Crystal record: PtIr2PdGe2Si2 (Pm)

PtIr2PdGe2Si2 was built from PtPd3Ge2Si2 (Pm; itself made from PdSi by substitution) by replacing 66.7% of the Pd by Ir in an ordered pattern.

Structure relaxed by PBEsol in the program VASP. Relaxed separately: the machine-learned potential MACE-MPA-0.

Computing times, on virtual CPUs of a shared server
Method | k-points | One run
PBEsol (VASP) | 7×11×6 | 2.8 min on 2 CPUs
SCAN (VASP) | 7×11×6 | 3.4 min on 6 CPUs
MACE-MPA-0 | n/a | under 1 s on 1 CPU
One run is the wall time to compute the 8-atom cell from scratch, at fixed geometry with those k-points, plus any analysis of its bands, orbitals and charges, which differs between methods.

The density of states is a broadened average over interpolated bands, and can be 20% or more from the value at the Fermi level itself.

The crystal is monoclinic (Pm). Its primitive cell in extended XYZ format, in Å:
8
Lattice="5.48 0 0.0251 0 -3.5891 0 -0.0029 0 -6.1084" pbc="T T T"
Si 3.76 0 -0.468
Si 1.004 0 -2.534
Ge 1.747 -1.795 -5.571
Ge 4.452 -1.795 -3.553
Ir 2.735 0 -4.209
Ir 5.476 -1.795 -1.237
Pd 0.004 0 -4.969
Pt 2.731 -1.795 -1.792

Formation energy (eV/atom): PBEsol gives −0.599, MACE-MPA-0 gives −0.532
Volume per atom (Å³): PBEsol gives 15.02, MACE-MPA-0 gives 15.48
Bulk modulus (GPa): MACE-MPA-0 gives 174
Density of states within 0.4 eV of E_F (states/eV per atom): PBEsol gives 0.18

It has no band gap in PBEsol.

At 0 K, MACE-MPA-0 finds no imaginary vibration in a supercell of 64 atoms. Its PBEsol energy of mixing from PtPd3Ge2Si2 and PtIr3Ge2Si2 in the Pm structure is −26 meV/atom.